Relaxed structures: HfTiSi4

In HfTiSi4, one Hf atom in 9 was replaced by Zr or Ta. All runs used one cell of 54 atoms, in which the atoms and the lattice relaxed.

Zr substituting for Hf in HfTiSi4 (Amm2), 1 in 9, relaxed in PBE:
{"group": "Amm2", "cell": {"a": 10.859, "b": 10.85, "c": 14.121}, "sites": [["Hf", "4c", 0.1666, 0, 0.8941], ["Hf", "4e", 0.5, 0.1666, 0.394], ["Hf", "8f", 0.1666, 0.1666, 0.394], ["Si", "2a", 0, 0, 0.451], ["Si", "2a", 0, 0, 0.744], ["Si", "2b", 0.5, 0, 0.2441], ["Si", "2b", 0.5, 0, 0.5639], ["Si", "4c", 0.1666, 0, 0.5638], ["Si", "4c", 0.1666, 0, 0.2441], ["Si", "4c", 0.3329, 0, 0.7436], ["Si", "4c", 0.3333, 0, 0.451], ["Si", "4d", 0, 0.1667, 0.244], ["Si", "4d", 0, 0.1667, 0.9511], ["Si", "4e", 0.5, 0.1669, 0.7437], ["Si", "4e", 0.5, 0.167, 0.0641], ["Si", "8f", 0.1665, 0.1668, 0.064], ["Si", "8f", 0.1666, 0.1667, 0.7441], ["Si", "8f", 0.333, 0.167, 0.9515], ["Si", "8f", 0.3333, 0.1667, 0.2439], ["Ti", "2a", 0, 0, 0.1029], ["Ti", "4c", 0.3332, 0, 0.103], ["Ti", "4d", 0, 0.1666, 0.6029], ["Ti", "8f", 0.3331, 0.1665, 0.6028], ["Zr", "2b", 0.5, 0, 0.8941]]}

Ta substituting for Hf in HfTiSi4 (Amm2), 1 in 9, relaxed in PBE:
{"group": "Amm2", "cell": {"a": 10.844, "b": 10.829, "c": 14.067}, "sites": [["Hf", "4c", 0.167, 0, 0.894], ["Hf", "4e", 0.5, 0.1672, 0.3944], ["Hf", "8f", 0.1676, 0.1674, 0.3944], ["Si", "2a", 0, 0, 0.4509], ["Si", "2a", 0, 0, 0.7441], ["Si", "2b", 0.5, 0, 0.245], ["Si", "2b", 0.5, 0, 0.5642], ["Si", "4c", 0.1664, 0, 0.2446], ["Si", "4c", 0.1668, 0, 0.5642], ["Si", "4c", 0.3336, 0, 0.4511], ["Si", "4c", 0.3341, 0, 0.7446], ["Si", "4d", 0, 0.1664, 0.9507], ["Si", "4d", 0, 0.1666, 0.2444], ["Si", "4e", 0.5, 0.1658, 0.0654], ["Si", "4e", 0.5, 0.1664, 0.7446], ["Si", "8f", 0.1669, 0.1667, 0.744], ["Si", "8f", 0.1673, 0.1662, 0.0634], ["Si", "8f", 0.3335, 0.1667, 0.2443], ["Si", "8f", 0.3357, 0.1639, 0.9498], ["Ta", "2b", 0.5, 0, 0.8899], ["Ti", "2a", 0, 0, 0.1031], ["Ti", "4c", 0.3339, 0, 0.103], ["Ti", "4d", 0, 0.167, 0.6029], ["Ti", "8f", 0.3338, 0.167, 0.603]]}
